Tetragonal Ce2RuBiO6 from first principles

Ce2RuBiO6 was derived from La2TiAlO6 (P4/mmm; itself made from LaAlO3 by substitution) by replacing La by Gd, then replacing Gd by Ce, then replacing Ti by Ru, then replacing Al by Bi.

Method
We optimised the atoms and lattice with plane-wave PBEsol in GPAW, keeping the symmetry. For comparison we relaxed it with the machine-learned potential SevenNet-0.

Computing times, on virtual CPUs of a shared server
Method | k-points | One run
PBEsol (GPAW) | 6×6×9 | 6.1 min on 8 CPUs
SevenNet-0 | n/a | under 1 s on 1 CPU
One run is the wall time to compute the 10-atom cell from scratch, at fixed geometry with those k-points, plus any analysis of its bands, orbitals and charges, which differs between methods.

A machine-learned potential finds that this structure, once disturbed, distorts and gains at least 531 meV per atom. PBEsol often misses the gap of magnetic compounds like this one. The spins were started parallel, and another order may lie lower.

Structure
The crystal is tetragonal (P4/mmm). Its primitive cell in fractional coordinates:
a, b, c = 5.841, 5.841, 4.13 Å; α, β, γ = 90°, 90°, 90°
O 0.763 0.763 0
O 0.763 0.237 0
O 0 0 0.5
O 0.237 0.237 0
O 0.237 0.763 0
O 0.5 0.5 0.5
Bi 0.5 0.5 0
Ru 0 0 0
Ce 0.5 0 0.5
Ce 0 0.5 0.5

Properties
Property | Method and value
Formation energy (eV/atom) | SevenNet-0 gives −1.608
Volume per atom (Å³) | SevenNet-0 gives 15.06

Local-orbital PBE in the program CP2K has no result, as it didn't converge within the allowed steps.

Stability
At 0 K, SevenNet-0 finds it unstable, with imaginary vibration at the zone centre (down to 285i cm⁻¹).